Relaxed structures: NiClI

Biaxial strain was applied to a sheet of NiClI in its plane. Positive strain is tensile. Only the atoms relaxed in the strained cells.

A sheet of NiClI, spin-polarized, relaxed in PBEsol (GPAW):
3
Lattice="3.6706 0 0 -1.8353 3.1789 0 0 0 15.8191" pbc="T T F"
I 1.835 1.06 6.515
Ni 0 0 8.095
Cl 0 2.119 9.285

A sheet of NiClI, -1% biaxial strain in its plane, spin-polarized, relaxed in PBEsol (GPAW):
3
Lattice="3.6344 0 0 -1.8172 3.1475 0 0 0 15.8191" pbc="T T F"
I 1.817 1.049 6.498
Ni 0 0 8.1
Cl 0 2.098 9.297

A sheet of NiClI, -0.5% biaxial strain in its plane, spin-polarized, relaxed in PBEsol (GPAW):
3
Lattice="3.6528 0 0 -1.8264 3.1634 0 0 0 15.8191" pbc="T T F"
I 1.826 1.054 6.507
Ni 0 0 8.097
Cl 0 2.109 9.291

A sheet of NiClI, +0.5% biaxial strain in its plane, spin-polarized, relaxed in PBEsol (GPAW):
3
Lattice="3.6895 0 0 -1.8447 3.1952 0 0 0 15.8191" pbc="T T F"
I 1.845 1.065 6.524
Ni 0 0 8.092
Cl 0 2.13 9.279

A sheet of NiClI, +1% biaxial strain in its plane, spin-polarized, relaxed in PBEsol (GPAW):
3
Lattice="3.7078 0 0 -1.8539 3.2111 0 0 0 15.8191" pbc="T T F"
I 1.854 1.07 6.532
Ni 0 0 8.089
Cl 0 2.141 9.273
